Crystal record: Ni3PtCu4 (P2/m)

Ni3PtCu4 was modelled from Co3PtCu4 (P2/m; itself made from Cu by substitution) by replacing Co by Ni.

How was it computed?
r2SCAN: meta-GGA DFT (VASP), gave the structure
PBEsol: plane-wave DFT (VASP), relaxed for itself
MACE-MPA-0: machine-learned potential, relaxed for itself
optPBE-vdW: plane-wave DFT (VASP), at the r2SCAN geometry

Computing times, on virtual CPUs of a shared Intel Xeon server
Method | k-points | One run
r2SCAN (VASP) | 8×15×6 | not given
PBEsol (VASP) | 8×15×6 | not given
optPBE-vdW (VASP) | 8×15×6 | not given
MACE-MPA-0 | n/a | under 1 s on 1 CPU
PBEsol+DMFT (w2dynamics) | 14×8×6 | 11 min on 16 CPUs
One run is the wall time to compute the 8-atom cell from scratch, at fixed geometry with those k-points, plus any analysis of its bands, orbitals and charges, which differs between methods. DMFT's k-points and times are for primitive cells, which can have fewer atoms, and one run covers its bands and all the iterations of its loop.

r2SCAN tends to overstate a metal's moments. optPBE-vdW is a nonlocal van der Waals functional whose exchange was fitted to molecular dimers. The density of states is a broadened average over interpolated bands, and can be 20% or more from the value at the Fermi level itself. The spins were started parallel, and another order may lie lower.

Where are the atoms?
Monoclinic, P2/m (No. 10), with a = 5.134 Å, b = 2.598 Å, c = 7.014 Å, β = 90.0°
Ni 2n (0.743, 1/2, 0.253), 1d (1/2, 0, 0)
Cu 1c (0, 0, 1/2), 1g (1/2, 0, 1/2), 2n (0.257, 1/2, 0.259)
Pt 1a (0, 0, 0)

What does the calculation predict?
Property | r2SCAN | PBEsol | MACE-MPA-0 | optPBE-vdW
Formation energy (eV/atom) | −0.010 | −0.018 | −0.021 | n/a
Spin moment per atom (μB) | 0.20 | 0.02 | n/a | 0.03
Volume per atom (Å³) | 11.69 | 11.49 | 12.11 | n/a
Bulk modulus (GPa) | n/a | n/a | 167 | n/a
Density of states at E_F (states/eV per atom) | 0.67 | 0.92 | n/a | 0.91

It has no band gap in r2SCAN, and the states at the Fermi level are mainly Ni d. Dynamical mean-field theory (PBEsol+DMFT in w2dynamics; U = 8.5 eV and J = 0.93 eV on Ni d) describes the paramagnet at 600 K. Such results depend on U and J. The paramagnet is a Fermi liquid. It has a mass enhancement of 1.9 and no large unscreened d moment.

What is known of its stability?
At 0 K, MACE-MPA-0 finds no imaginary vibration in a supercell of 64 atoms.